Relaxed structures: MnPt3O8

In a sheet of MnPt3O8, one Pt atom in 9 was replaced by Cr or Sb. All runs used one cell of 36 atoms, in which the atoms and the in-plane lattice relaxed.

A sheet of MnPt3O8, spin-polarized, relaxed in HSE06:
36
Lattice="-9.1127 5.2612 0 0 -10.5224 0 0 0 14.9503" pbc="T T F"
O -6.075 -3.507 6.521
O 0 -3.507 6.521
O -3.038 1.754 6.521
O 0 -8.834 6.551
O -4.499 -6.105 6.551
O -1.576 -6.105 6.551
O -3.038 -3.573 6.551
O -7.537 -0.844 6.551
O -4.613 -0.844 6.551
O -1.462 -0.844 6.551
O -6.075 1.688 6.551
O -7.651 4.417 6.551
Pt -1.519 -7.892 7.475
Pt -6.075 -5.261 7.475
Mn -3.038 -5.261 7.475
Pt 0 -5.261 7.475
Pt -7.594 -2.631 7.475
Pt -4.556 -2.631 7.475
Pt -1.519 -2.631 7.475
Mn -6.075 0 7.475
Pt -3.038 0 7.475
Mn 0 0 7.475
Pt -7.594 2.631 7.475
Pt -4.556 2.631 7.475
O 0 -7.015 8.429
O -3.038 -6.949 8.399
O -7.651 -4.417 8.399
O -4.499 -4.417 8.399
O -1.576 -4.417 8.399
O -3.038 -1.754 8.429
O -6.075 -1.688 8.399
O 0 -1.688 8.399
O -7.537 0.844 8.399
O -4.613 0.844 8.399
O -1.462 0.844 8.399
O -6.075 3.507 8.429

A sheet of MnPt3O8, spin-polarized, relaxed in HISS:
36
Lattice="-9.0688 5.2359 0 0 -10.4717 0 0 0 14.9503" pbc="T T F"
O -6.046 -3.491 6.536
O 0 -3.491 6.536
O -3.023 1.745 6.536
O 0 -8.79 6.564
O -4.479 -6.077 6.564
O -1.567 -6.077 6.564
O -3.023 -3.554 6.564
O -7.502 -0.841 6.564
O -4.59 -0.841 6.564
O -1.456 -0.841 6.564
O -6.046 1.681 6.564
O -7.613 4.395 6.564
Pt -1.511 -7.854 7.475
Pt -6.046 -5.236 7.475
Mn -3.023 -5.236 7.475
Pt 0 -5.236 7.475
Pt -7.557 -2.618 7.475
Pt -4.534 -2.618 7.475
Pt -1.511 -2.618 7.475
Mn -6.046 0 7.475
Pt -3.023 0 7.475
Mn 0 0 7.475
Pt -7.557 2.618 7.475
Pt -4.534 2.618 7.475
O 0 -6.981 8.415
O -3.023 -6.917 8.386
O -7.613 -4.395 8.386
O -4.479 -4.395 8.386
O -1.567 -4.395 8.386
O -6.046 -1.681 8.386
O -3.023 -1.745 8.415
O 0 -1.681 8.386
O -7.502 0.841 8.386
O -4.59 0.841 8.386
O -1.456 0.841 8.386
O -6.046 3.491 8.415

Cr substituting for Pt in a sheet of MnPt3O8, 1 in 9, spin-polarized, relaxed in r2SCAN:
36
Lattice="-9.0949 5.2605 0 0 -10.5211 0 0 0 14.9503" pbc="T T F"
O -0.009 -8.845 6.534
O -4.485 -6.113 6.539
O -1.578 -6.113 6.539
O -3.032 -3.569 6.525
O -6.058 -3.505 6.495
O -0.005 -3.505 6.495
O -7.505 -0.838 6.535
O -6.055 1.676 6.534
O -3.032 1.693 6.532
O -7.653 4.422 6.535
O -4.548 -0.814 6.551
O -1.516 -0.814 6.551
Pt -1.528 -7.913 7.483
Pt -6.067 -5.261 7.475
Mn -3.032 -5.261 7.475
Pt -7.579 -2.63 7.475
Pt -4.535 -2.608 7.467
Pt -1.528 -2.608 7.467
Pt -9.091 0 7.475
Mn -6.025 0 7.475
Cr -3.032 0 7.475
Mn -0.038 0 7.475
Pt -7.579 2.63 7.475
Pt -4.535 2.608 7.483
O -3.032 -6.952 8.425
O -7.653 -4.422 8.416
O -4.485 -4.408 8.411
O -1.578 -4.408 8.411
O -6.055 -1.676 8.416
O -3.032 -1.693 8.418
O -0.009 -1.676 8.416
O -7.505 0.838 8.416
O -4.548 0.814 8.399
O -1.516 0.814 8.399
O -6.058 -7.016 8.455
O -0.005 -7.016 8.455

Cr substituting for Pt in a sheet of MnPt3O8, 1 in 9, spin-polarized, relaxed in PBEsol:
36
Lattice="-9.0881 5.2588 0 0 -10.5177 0 0 0 14.9503" pbc="T T F"
O -0.008 -8.842 6.545
O -3.029 -3.569 6.535
O -6.054 -3.505 6.501
O -0.005 -3.505 6.501
O -7.498 -0.838 6.547
O -6.051 1.676 6.545
O -3.029 1.69 6.539
O -7.649 4.421 6.547
O -4.483 -6.112 6.551
O -1.576 -6.113 6.551
O -4.542 -0.814 6.559
O -1.516 -0.814 6.559
Pt -1.527 -7.911 7.485
Pt -6.064 -5.259 7.475
Mn -3.029 -5.259 7.475
Pt -7.573 -2.629 7.475
Pt -4.532 -2.607 7.466
Pt -1.527 -2.607 7.466
Pt -9.083 0 7.475
Mn -6.015 0 7.475
Cr -3.029 0 7.475
Mn -0.044 0 7.475
Pt -7.573 2.629 7.475
Pt -4.532 2.607 7.485
O -6.054 -7.013 8.45
O -0.005 -7.013 8.45
O -3.029 -6.949 8.416
O -7.649 -4.421 8.403
O -4.483 -4.405 8.399
O -1.576 -4.405 8.399
O -6.051 -1.676 8.406
O -3.029 -1.69 8.412
O -0.008 -1.676 8.406
O -7.498 0.838 8.403
O -4.542 0.814 8.391
O -1.516 0.814 8.391

Cr substituting for Pt in a sheet of MnPt3O8, 1 in 9, spin-polarized, relaxed in r2SCAN+rVV10:
36
Lattice="-9.0683 5.2456 0 0 -10.4912 0 0 0 14.9503" pbc="T T F"
O -0.008 -8.821 6.53
O -4.471 -6.095 6.535
O -1.574 -6.095 6.535
O -3.023 -3.561 6.522
O -6.04 -3.495 6.49
O -0.005 -3.495 6.49
O -7.481 -0.835 6.531
O -4.534 -0.811 6.547
O -1.511 -0.811 6.547
O -6.037 1.67 6.53
O -3.023 1.688 6.527
O -7.633 4.41 6.531
Pt -1.523 -7.89 7.484
Pt -6.05 -5.246 7.475
Mn -3.023 -5.246 7.475
Pt -7.557 -2.623 7.475
Pt -4.522 -2.601 7.467
Pt -1.523 -2.601 7.467
Pt -9.064 0 7.475
Mn -6.008 0 7.475
Cr -3.023 0 7.475
Mn -0.038 0 7.475
Pt -7.557 2.623 7.475
Pt -4.522 2.601 7.484
O -3.023 -6.93 8.429
O -7.633 -4.41 8.42
O -4.471 -4.396 8.415
O -1.574 -4.396 8.415
O -6.037 -1.67 8.42
O -3.023 -1.688 8.424
O -0.008 -1.67 8.42
O -7.481 0.835 8.42
O -4.534 0.811 8.403
O -1.511 0.811 8.403
O -6.04 -6.996 8.46
O -0.005 -6.996 8.46

Cr substituting for Pt in a sheet of MnPt3O8, 1 in 9, spin-polarized, relaxed in HSE06:
36
Lattice="-9.0512 5.2334 0 0 -10.4667 0 0 0 14.9503" pbc="T T F"
O -0.007 -8.796 6.547
O -6.027 -3.486 6.514
O -3.017 -3.547 6.539
O -0.007 -3.486 6.514
O -7.474 -0.837 6.547
O -6.027 1.67 6.547
O -3.017 1.678 6.542
O -7.612 4.397 6.547
O -4.469 -6.085 6.551
O -1.566 -6.085 6.551
O -4.517 -0.808 6.559
O -1.517 -0.808 6.559
Pt -1.521 -7.872 7.482
Pt -6.037 -5.233 7.475
Mn -3.017 -5.233 7.475
Pt -7.543 -2.617 7.475
Pt -4.513 -2.594 7.469
Pt -1.521 -2.594 7.469
Pt -9.048 0 7.475
Mn -6.001 0 7.475
Cr -3.017 0 7.475
Mn -0.033 0 7.475
Pt -7.543 2.617 7.475
Pt -4.513 2.594 7.482
O -6.027 -6.981 8.437
O -0.007 -6.981 8.437
O -3.017 -6.919 8.411
O -7.612 -4.397 8.404
O -4.469 -4.382 8.399
O -1.566 -4.382 8.399
O -6.027 -1.67 8.403
O -3.017 -1.678 8.409
O -0.007 -1.67 8.403
O -7.474 0.837 8.404
O -4.517 0.808 8.391
O -1.517 0.808 8.391

Cr substituting for Pt in a sheet of MnPt3O8, 1 in 9, spin-polarized, relaxed in HISS:
36
Lattice="-9.0122 5.2086 0 0 -10.4172 0 0 0 14.9503" pbc="T T F"
O -6 -3.469 6.529
O -0.008 -3.469 6.529
O -0.006 -8.753 6.561
O -4.45 -6.057 6.564
O -1.558 -6.057 6.564
O -3.004 -3.529 6.552
O -7.444 -0.834 6.559
O -4.499 -0.804 6.57
O -1.509 -0.804 6.57
O -6.002 1.664 6.561
O -3.004 1.667 6.555
O -7.576 4.375 6.559
Pt -1.514 -7.835 7.481
Pt -6.01 -5.209 7.475
Mn -3.004 -5.209 7.475
Pt -7.51 -2.604 7.475
Pt -4.494 -2.582 7.469
Pt -1.514 -2.582 7.469
Pt -9.011 0 7.475
Mn -5.978 0 7.475
Cr -3.004 0 7.475
Mn -0.03 0 7.475
Pt -7.51 2.604 7.475
Pt -4.494 2.582 7.481
O -3.004 -6.889 8.398
O -0.008 -6.949 8.421
O -7.576 -4.375 8.391
O -4.45 -4.361 8.386
O -1.558 -4.361 8.386
O -6.002 -1.664 8.389
O -3.004 -1.667 8.395
O -0.006 -1.664 8.389
O -7.444 0.834 8.391
O -4.499 0.804 8.38
O -1.509 0.804 8.38
O -6 3.469 8.421

Sb substituting for Pt in a sheet of MnPt3O8, 1 in 9, spin-polarized, relaxed in r2SCAN:
36
Lattice="-9.2293 5.2949 0 0 -10.5898 0 0 0 14.9503" pbc="T T F"
O -3.076 -8.813 6.486
O -7.687 -6.153 6.522
O -4.547 -6.148 6.538
O -1.606 -6.148 6.538
O -3.076 -3.605 6.544
O -6.141 -3.524 6.512
O -0.012 -3.524 6.512
O -7.696 -0.858 6.522
O -4.601 -0.865 6.495
O -1.552 -0.865 6.495
O -0.006 -8.895 6.566
O -6.147 1.695 6.566
Pt -4.609 -7.938 7.483
Pt -1.544 -7.938 7.483
Mn -9.199 -5.295 7.475
Pt -6.137 -5.295 7.475
Mn -3.076 -5.295 7.475
Pt -0.016 -5.295 7.475
Pt -4.609 -2.652 7.468
Pt -1.544 -2.652 7.468
Pt -7.691 -2.647 7.475
Mn -6.183 0 7.475
Sb -3.076 0 7.475
Pt -7.691 2.647 7.475
O -6.141 -7.065 8.438
O -0.012 -7.065 8.438
O -3.076 -6.985 8.406
O -7.687 -4.437 8.429
O -4.547 -4.441 8.412
O -1.606 -4.441 8.412
O -6.147 -1.695 8.384
O -0.006 -1.695 8.384
O -7.696 0.858 8.429
O -3.076 -1.776 8.464
O -4.601 0.865 8.455
O -1.552 0.865 8.455

Sb substituting for Pt in a sheet of MnPt3O8, 1 in 9, spin-polarized, relaxed in PBEsol:
36
Lattice="-9.1803 5.2897 0 0 -10.5795 0 0 0 14.9503" pbc="T T F"
O -3.06 -8.779 6.481
O -3.06 -3.601 6.548
O -6.117 -3.523 6.51
O -0.003 -3.523 6.51
O -4.661 -0.864 6.513
O -1.459 -0.864 6.513
O -0.003 -8.884 6.554
O -7.71 -6.131 6.557
O -4.531 -6.14 6.553
O -1.589 -6.14 6.553
O -7.591 -0.841 6.557
O -6.118 1.695 6.554
Pt -4.594 -7.926 7.479
Pt -1.526 -7.926 7.479
Mn -9.164 -5.29 7.475
Pt -6.12 -5.29 7.475
Mn -3.06 -5.29 7.475
Pt 0 -5.29 7.475
Pt -4.594 -2.653 7.471
Pt -1.526 -2.653 7.471
Pt -7.65 -2.645 7.475
Mn -6.137 0 7.475
Sb -3.06 0 7.475
Pt -7.65 2.645 7.475
O -1.459 -9.715 8.437
O -0.003 -7.056 8.44
O -3.06 -6.978 8.402
O -7.71 -4.448 8.394
O -4.531 -4.44 8.398
O -1.589 -4.44 8.398
O -6.118 -1.695 8.397
O -0.003 -1.695 8.397
O -7.591 0.841 8.394
O -4.661 0.864 8.437
O -6.117 3.523 8.44
O -3.06 -1.8 8.469

Sb substituting for Pt in a sheet of MnPt3O8, 1 in 9, spin-polarized, relaxed in r2SCAN+rVV10:
36
Lattice="-9.2023 5.2805 0 0 -10.561 0 0 0 14.9503" pbc="T T F"
O -3.067 -8.79 6.482
O -7.665 -6.136 6.517
O -4.533 -6.131 6.534
O -1.602 -6.131 6.534
O -3.067 -3.596 6.54
O -6.123 -3.515 6.508
O -0.012 -3.515 6.508
O -7.672 -0.856 6.517
O -4.589 -0.862 6.492
O -1.545 -0.862 6.492
O -0.005 -8.871 6.561
O -6.129 1.69 6.561
Pt -4.596 -7.916 7.482
Pt -1.539 -7.916 7.482
Mn -9.172 -5.281 7.475
Pt -6.119 -5.281 7.475
Mn -3.067 -5.281 7.475
Pt -0.016 -5.281 7.475
Pt -7.669 -2.64 7.475
Pt -4.596 -2.645 7.468
Pt -1.539 -2.645 7.468
Mn -6.166 0 7.475
Sb -3.067 0 7.475
Pt -7.669 2.64 7.475
O -6.123 -7.046 8.442
O -3.067 -6.965 8.41
O -0.012 -7.046 8.442
O -7.665 -4.425 8.433
O -4.533 -4.43 8.416
O -1.602 -4.43 8.416
O -6.129 -1.69 8.389
O -0.005 -1.69 8.389
O -7.672 0.856 8.433
O -3.067 -1.771 8.468
O -4.589 0.862 8.458
O -1.545 0.862 8.458
